Tetragonal TaZr2GeO8 from first principles

TaZr2GeO8 was modelled from HfZr2TiO8 (P-4m2; itself made from ZrO2 by substitution) by replacing Ti by Ge, then replacing Hf by Ta.

VASP relaxed the cell in PBEsol, with PBE PAW potentials (O, Ge_d, Zr_sv, Ta_pv), a 520 eV cutoff, Gaussian smearing of 0.1 eV. A copy was also relaxed with the machine-learned potential MACE-MPA-0.

Computing times, on virtual CPUs of a shared server
Method | k-points | One run
PBEsol (VASP) | 10×10×3 | 4.2 min on 1 CPU
r2SCAN (VASP) | 10×10×3 | 3.2 min on 4 CPUs
MACE-MPA-0 | n/a | under 1 s on 1 CPU
One run is the wall time to compute the 12-atom cell from scratch, at fixed geometry with those k-points, plus any analysis of its bands, orbitals and charges, which differs between methods.

A machine-learned potential finds that this structure, once disturbed, distorts and gains at least 124 meV per atom. The density of states is a broadened average over interpolated bands, and can be 20% or more from the value at the Fermi level itself. The orbitals' densities at the program's own Fermi level add up to more than the PBEsol density of states. Two such values in three are over 10% too low, and some by half.

The crystal is tetragonal (P-4m2). Its primitive cell in JSON:
{"lattice_angstrom": [[3.5312, 0.0, 0.0], [0.0, 3.5312, 0.0], [0.0, 0.0, 10.4374]], "species": ["O", "O", "O", "O", "O", "O", "O", "O", "Ge", "Zr", "Zr", "Ta"], "fractional": [[0.0, 0.5, 0.9121], [0.0, 0.5, 0.1463], [0.5, 0.0, 0.0879], [0.5, 0.0, 0.8537], [0.0, 0.5, 0.41], [0.0, 0.5, 0.6588], [0.5, 0.0, 0.59], [0.5, 0.0, 0.3412], [0.5, 0.5, 0.5], [0.0, 0.0, 0.7434], [0.0, 0.0, 0.2566], [0.5, 0.5, 0.0]]}

Formation energy (eV/atom): PBEsol gives −2.754, MACE-MPA-0 gives −2.807
Volume per atom (Å³): PBEsol gives 10.85, MACE-MPA-0 gives 11.21
Density of states within 0.4 eV of E_F (states/eV per atom): PBEsol gives 0.20

It has no band gap in PBEsol, and the states at the Fermi level are mainly Ta d and O p.

At 0 K, MACE-MPA-0 finds it unstable, with imaginary vibration at the zone centre (down to 108i cm⁻¹).